Relaxed structures: Mg2CrMoO8

In Mg2CrMoO8, every Mo atom was replaced by S, Se or W. Each began in the structure of Mg2CrMoO8, and the atoms and the lattice relaxed within its symmetry.

Mg2CrSeO8 (Amm2), held on the lattice of Mg2CrMoO8, relaxed in PBEsol (VASP):
{"group": "Amm2", "cell": {"a": 6.349, "b": 5.623, "c": 8.458}, "sites": [["Cr", "2b", 0.5, 0, 0.6446], ["Mg", "4c", 0.254, 0, 0.001], ["O", "4c", 0.2153, 0, 0.2421], ["O", "4c", 0.295, 0, 0.7577], ["O", "4d", 0, 0.2436, 0.4684], ["O", "4e", 0.5, 0.2498, 0.0333], ["Se", "2a", 0, 0, 0.3504]]}
